Relaxed structures: Ti3MoCo2Si3

In Ti3MoCo2Si3, a fraction x of the Si atoms was replaced by Ge. Every composition used one cell of 9 atoms with 3 of these sites, and the atoms and the lattice relaxed.

Ti3MoCo2Si3 (Amm2), relaxed in BEEF-vdW (VASP):
{"group": "Amm2", "cell": {"a": 3.445, "b": 10.879, "c": 6.582}, "sites": [["Co", "4d", 0, 0.1255, 0.1292], ["Mo", "2a", 0, 0, 0.7562], ["Si", "2b", 0.5, 0, 0.0293], ["Si", "4d", 0, 0.1733, 0.4876], ["Ti", "2b", 0.5, 0, 0.4158], ["Ti", "4e", 0.5, 0.2011, 0.7826]]}

Ti3MoCo2Si3 (Amm2), relaxed in r2SCAN+rVV10 (our DFT code):
{"group": "Amm2", "cell": {"a": 3.437, "b": 10.747, "c": 6.528}, "sites": [["Co", "4d", 0, 0.1247, 0.1295], ["Mo", "2a", 0, 0, 0.7572], ["Si", "2b", 0.5, 0, 0.0305], ["Si", "4d", 0, 0.1738, 0.4872], ["Ti", "2b", 0.5, 0, 0.4159], ["Ti", "4e", 0.5, 0.2015, 0.7814]]}

Ti3MoCo2Si2Ge (Pm), relaxed in PBEsol (our DFT code):
{"group": "Pm", "cell": {"a": 6.323, "b": 3.417, "c": 6.34, "beta": 117.62}, "sites": [["Co", "1a", 0.0122, 0, 0.2558], ["Co", "1a", 0.2473, 0, 0.9964], ["Ge", "1a", 0.6609, 0, 0.3126], ["Mo", "1a", 0.7561, 0, 0.7596], ["Si", "1a", 0.3135, 0, 0.6599], ["Si", "1b", 0.0297, 0.5, 0.031], ["Ti", "1b", 0.4121, 0.5, 0.4179], ["Ti", "1b", 0.5795, 0.5, 0.977], ["Ti", "1b", 0.9886, 0.5, 0.5898]]}

Ti3MoCo2Si2Ge (Pm), relaxed in BEEF-vdW (VASP):
{"group": "Pm", "cell": {"a": 6.406, "b": 3.446, "c": 6.427, "beta": 117.74}, "sites": [["Co", "1a", 0.0128, 0, 0.2565], ["Co", "1a", 0.2473, 0, 0.9953], ["Ge", "1a", 0.6613, 0, 0.3133], ["Mo", "1a", 0.7553, 0, 0.7591], ["Si", "1a", 0.3145, 0, 0.6602], ["Si", "1b", 0.0281, 0.5, 0.0296], ["Ti", "1b", 0.4108, 0.5, 0.4179], ["Ti", "1b", 0.5792, 0.5, 0.9765], ["Ti", "1b", 0.9907, 0.5, 0.5915]]}

Ti3MoCo2Si2Ge (Pm), relaxed in r2SCAN+rVV10 (our DFT code):
{"group": "Pm", "cell": {"a": 6.329, "b": 3.437, "c": 6.348, "beta": 117.54}, "sites": [["Co", "1a", 0.0135, 0, 0.2558], ["Co", "1a", 0.2471, 0, 0.9968], ["Ge", "1a", 0.6617, 0, 0.3127], ["Mo", "1a", 0.7562, 0, 0.7599], ["Si", "1a", 0.3136, 0, 0.6602], ["Si", "1b", 0.0293, 0.5, 0.0308], ["Ti", "1b", 0.4116, 0.5, 0.4175], ["Ti", "1b", 0.5778, 0.5, 0.9769], ["Ti", "1b", 0.9893, 0.5, 0.5894]]}

Ti3MoCo2SiGe2 (Pm), unstable to distortion according to a learned potential, relaxed in PBEsol (our DFT code):
{"group": "Pm", "cell": {"a": 6.324, "b": 3.478, "c": 6.352, "beta": 117.53}, "sites": [["Co", "1a", 0.7472, 0, 0.0078], ["Co", "1a", 0.9881, 0, 0.7364], ["Ge", "1a", 0.3405, 0, 0.6881], ["Ge", "1b", 0.9686, 0.5, 0.9668], ["Mo", "1a", 0.2459, 0, 0.2426], ["Si", "1a", 0.6865, 0, 0.3409], ["Ti", "1b", 0.0125, 0.5, 0.4155], ["Ti", "1b", 0.4272, 0.5, 0.0253], ["Ti", "1b", 0.5834, 0.5, 0.5766]]}

Ti3MoCo2SiGe2 (Pm), unstable to distortion according to a learned potential, relaxed in BEEF-vdW (VASP):
{"group": "Pm", "cell": {"a": 6.413, "b": 3.51, "c": 6.448, "beta": 117.66}, "sites": [["Co", "1a", 0.7468, 0, 0.0097], ["Co", "1a", 0.9876, 0, 0.7347], ["Ge", "1a", 0.3404, 0, 0.6876], ["Ge", "1b", 0.9697, 0.5, 0.9675], ["Mo", "1a", 0.2474, 0, 0.2437], ["Si", "1a", 0.6857, 0, 0.3409], ["Ti", "1b", 0.0105, 0.5, 0.4142], ["Ti", "1b", 0.4282, 0.5, 0.0262], ["Ti", "1b", 0.5837, 0.5, 0.5755]]}

Ti3MoCo2SiGe2 (Pm), unstable to distortion according to a learned potential, relaxed in r2SCAN+rVV10 (our DFT code):
{"group": "Pm", "cell": {"a": 6.319, "b": 3.509, "c": 6.347, "beta": 117.34}, "sites": [["Co", "1a", 0.747, 0, 0.0069], ["Co", "1a", 0.9859, 0, 0.7356], ["Ge", "1a", 0.3394, 0, 0.6881], ["Ge", "1b", 0.969, 0.5, 0.9669], ["Mo", "1a", 0.2457, 0, 0.242], ["Si", "1a", 0.6865, 0, 0.3406], ["Ti", "1b", 0.0121, 0.5, 0.4172], ["Ti", "1b", 0.4309, 0.5, 0.026], ["Ti", "1b", 0.5834, 0.5, 0.5766]]}

Ti3MoCo2Ge3 (Amm2), unstable to distortion according to a learned potential, relaxed in PBEsol (our DFT code):
{"group": "Amm2", "cell": {"a": 3.477, "b": 10.933, "c": 6.614}, "sites": [["Co", "4d", 0, 0.1263, 0.1285], ["Ge", "2b", 0.5, 0, 0.032], ["Ge", "4d", 0, 0.1734, 0.4858], ["Mo", "2a", 0, 0, 0.7569], ["Ti", "2b", 0.5, 0, 0.4184], ["Ti", "4e", 0.5, 0.1992, 0.7821]]}

Ti3MoCo2Ge3 (Amm2), unstable to distortion according to a learned potential, relaxed in BEEF-vdW (VASP):
{"group": "Amm2", "cell": {"a": 3.51, "b": 11.116, "c": 6.704}, "sites": [["Co", "4d", 0, 0.1271, 0.1285], ["Ge", "2b", 0.5, 0, 0.0312], ["Ge", "4d", 0, 0.1731, 0.486], ["Mo", "2a", 0, 0, 0.7558], ["Ti", "2b", 0.5, 0, 0.4187], ["Ti", "4e", 0.5, 0.1989, 0.7827]]}

Ti3MoCo2Ge3 (Amm2), unstable to distortion according to a learned potential, relaxed in r2SCAN+rVV10 (our DFT code):
{"group": "Amm2", "cell": {"a": 3.503, "b": 10.924, "c": 6.63}, "sites": [["Co", "4d", 0, 0.1257, 0.1293], ["Ge", "2b", 0.5, 0, 0.0317], ["Ge", "4d", 0, 0.1737, 0.486], ["Mo", "2a", 0, 0, 0.7572], ["Ti", "2b", 0.5, 0, 0.4181], ["Ti", "4e", 0.5, 0.2001, 0.7811]]}
